Relaxed structures: FeAs

Shear strain was applied to FeAs between [001] and [100]. The strain is the decrease of the right angle between them, in hundredths of a radian. Only the atoms relaxed in the strained cells.

FeAs (Pnma), +1.2% shear strain between [001] and [100], spin-polarized, relaxed in PBE (VASP):
{"group": "P2_1/m", "cell": {"a": 5.468, "b": 3.275, "c": 6.045, "beta": 90.69}, "sites": [["As", "2e", 0.2007, 0.75, 0.5729], ["As", "2e", 0.2995, 0.25, 0.0731], ["Fe", "2e", 0.0017, 0.75, 0.2021], ["Fe", "2e", 0.4988, 0.25, 0.7008]]}

FeAs (Pnma), +2.4% shear strain between [001] and [100], spin-polarized, relaxed in PBE (VASP):
{"group": "P2_1/m", "cell": {"a": 5.468, "b": 3.275, "c": 6.045, "beta": 91.38}, "sites": [["As", "2e", 0.2008, 0.75, 0.5729], ["As", "2e", 0.2997, 0.25, 0.0733], ["Fe", "2e", 0.0019, 0.75, 0.2026], ["Fe", "2e", 0.4991, 0.25, 0.7001]]}

FeAs (Pnma), +3.6% shear strain between [001] and [100], spin-polarized, relaxed in PBE (VASP):
{"group": "P2_1/m", "cell": {"a": 5.469, "b": 3.275, "c": 6.045, "beta": 92.06}, "sites": [["As", "2e", 0.2009, 0.75, 0.573], ["As", "2e", 0.2998, 0.25, 0.0736], ["Fe", "2e", 0.002, 0.75, 0.2032], ["Fe", "2e", 0.4995, 0.25, 0.6994]]}
